Computed properties of Sn2InN (P63/mmc)

This crystal was modelled from Ti2InN (P63/mmc) by replacing Ti by Sn.

Method
The geometry is from PBEsol (GPAW, 850 eV cutoff) under symmetry constraints. Values from the machine-learned potential MACE-MPA-0 follow a separate relaxation.

Computing times, on virtual CPUs of a shared server
Method | k-points | One run
PBEsol (GPAW) | 15×15×3 | 2.9 min on 8 CPUs
LAK (VASP) | 15×15×3 | not given
MACE-MPA-0 | n/a | under 1 s on 1 CPU
One run is the wall time to compute the 8-atom cell from scratch, at fixed geometry with those k-points, plus any analysis of its bands, orbitals and charges, which differs between methods.

A machine-learned potential finds that this structure, once disturbed, distorts and gains at least 157 meV per atom. The density of states is a broadened average over interpolated bands, and can be 20% or more from the value at the Fermi level itself.

Structure
data_Sn2InN
_symmetry_space_group_name_H-M 'P63/mmc'
_symmetry_Int_Tables_number 194
_cell_length_a 3.274
_cell_length_b 3.274
_cell_length_c 17.312
_cell_angle_alpha 90
_cell_angle_beta 90
_cell_angle_gamma 120
loop_
_atom_site_label
_atom_site_fract_x
_atom_site_fract_y
_atom_site_fract_z
N1 0 0 0
Sn1 0.6667 0.3333 0.0854
In1 0.3333 0.6667 0.25

Properties
Property | PBEsol | MACE-MPA-0
Formation energy (eV/atom) | 0.208 | 0.308
Volume per atom (Å³) | 20.09 | 21.78
Bulk modulus (GPa) | n/a | 46
Density of states at E_F (states/eV per atom) | 0.36 | n/a
Highest phonon at Γ (cm⁻¹) | n/a | 161

It has no band gap in PBEsol. Local-orbital LDA in the program SIESTA disagrees on the formation energy, giving 0.071 eV/atom.

Stability
At 0 K, local-orbital LDA in the program SIESTA finds it unstable, with imaginary vibration at the zone centre (down to 46i cm⁻¹). In PBEsol it is unstable against its elements.